Relaxed structures: LaMn2Al2C

In LaMn2Al2C, a fraction x of the Al atoms was replaced by Ga. Every composition used one cell of 12 atoms with 4 of these sites, and the atoms and the lattice relaxed.

LaMn2Al2C (P4/mmm), spin-polarized, relaxed in r2SCAN (our DFT code) (doubtful: the run may have ended in a false, metastable or unconverged electronic or spin state):
{"group": "P4/mmm", "cell": {"a": 3.945, "c": 5.93}, "sites": [["Al", "2h", 0.5, 0.5, 0.2387], ["C", "1b", 0, 0, 0.5], ["La", "1a", 0, 0, 0], ["Mn", "2e", 0, 0.5, 0.5]]}

LaMn2Al2C (P4/mmm), spin-polarized, relaxed in SCAN+rVV10 (VASP) (doubtful):
{"group": "P4/mmm", "cell": {"a": 4.101, "c": 5.757}, "sites": [["Al", "2h", 0.5, 0.5, 0.235], ["C", "1b", 0, 0, 0.5], ["La", "1a", 0, 0, 0], ["Mn", "2e", 0, 0.5, 0.5]]}

LaMn2Al2C (P4/mmm), spin-polarized, relaxed in HSE06 (our DFT code) (doubtful):
{"group": "P4/mmm", "cell": {"a": 4.176, "c": 5.829}, "sites": [["Al", "2h", 0.5, 0.5, 0.2235], ["C", "1b", 0, 0, 0.5], ["La", "1a", 0, 0, 0], ["Mn", "2e", 0, 0.5, 0.5]]}

La2Mn4Al3GaC2 (I4mm), spin-polarized, relaxed in PBEsol (our DFT code):
{"group": "I4mm", "cell": {"a": 5.543, "c": 11.433}, "sites": [["Al", "2a", 0, 0, 0.3803], ["Al", "2a", 0, 0, 0.6224], ["Al", "2a", 0, 0, 0.8774], ["C", "4b", 0, 0.5, 0.2503], ["Ga", "2a", 0, 0, 0.1171], ["La", "4b", 0, 0.5, 0.0013], ["Mn", "8c", 0.2487, 0.2487, 0.2499]]}

LaMn2AlGaC (P4mm), spin-polarized, relaxed in r2SCAN (our DFT code):
{"group": "P4mm", "cell": {"a": 4.119, "c": 5.74}, "sites": [["Al", "1b", 0.5, 0.5, 0.7706], ["C", "1a", 0, 0, 0.5016], ["Ga", "1b", 0.5, 0.5, 0.2292], ["La", "1a", 0, 0, 0.0022], ["Mn", "2c", 0, 0.5, 0.4983]]}

LaMn2AlGaC (P4mm), spin-polarized, relaxed in SCAN+rVV10 (VASP):
{"group": "P4mm", "cell": {"a": 4.095, "c": 5.7}, "sites": [["Al", "1b", 0.5, 0.5, 0.7678], ["C", "1a", 0, 0, 0.5009], ["Ga", "1b", 0.5, 0.5, 0.2314], ["La", "1a", 0, 0, 0.003], ["Mn", "2c", 0, 0.5, 0.4984]]}

LaMn2AlGaC (P4mm), spin-polarized, relaxed in HSE06 (our DFT code):
{"group": "P4mm", "cell": {"a": 4.177, "c": 5.775}, "sites": [["Al", "1a", 0, 0, 0.7809], ["C", "1b", 0.5, 0.5, 0.5013], ["Ga", "1a", 0, 0, 0.2195], ["La", "1b", 0.5, 0.5, 0.0023], ["Mn", "2c", 0, 0.5, 0.498]]}

La2Mn4AlGa3C2 (I4mm), spin-polarized, relaxed in PBEsol (our DFT code):
{"group": "I4mm", "cell": {"a": 5.535, "c": 11.365}, "sites": [["Al", "2a", 0, 0, 0.8783], ["C", "4b", 0, 0.5, 0.2504], ["Ga", "2a", 0, 0, 0.116], ["Ga", "2a", 0, 0, 0.3829], ["Ga", "2a", 0, 0, 0.6196], ["La", "4b", 0, 0.5, 0.0012], ["Mn", "8c", 0.2487, 0.2487, 0.25]]}

LaMn2Ga2C (P4/mmm), spin-polarized, relaxed in r2SCAN (our DFT code):
{"group": "P4/mmm", "cell": {"a": 4.111, "c": 5.715}, "sites": [["C", "1b", 0, 0, 0.5], ["Ga", "2h", 0.5, 0.5, 0.2278], ["La", "1a", 0, 0, 0], ["Mn", "2e", 0, 0.5, 0.5]]}

LaMn2Ga2C (P4/mmm), spin-polarized, relaxed in PBEsol (our DFT code):
{"group": "P4/mmm", "cell": {"a": 3.91, "c": 5.673}, "sites": [["C", "1b", 0, 0, 0.5], ["Ga", "2h", 0.5, 0.5, 0.2357], ["La", "1a", 0, 0, 0], ["Mn", "2e", 0, 0.5, 0.5]]}
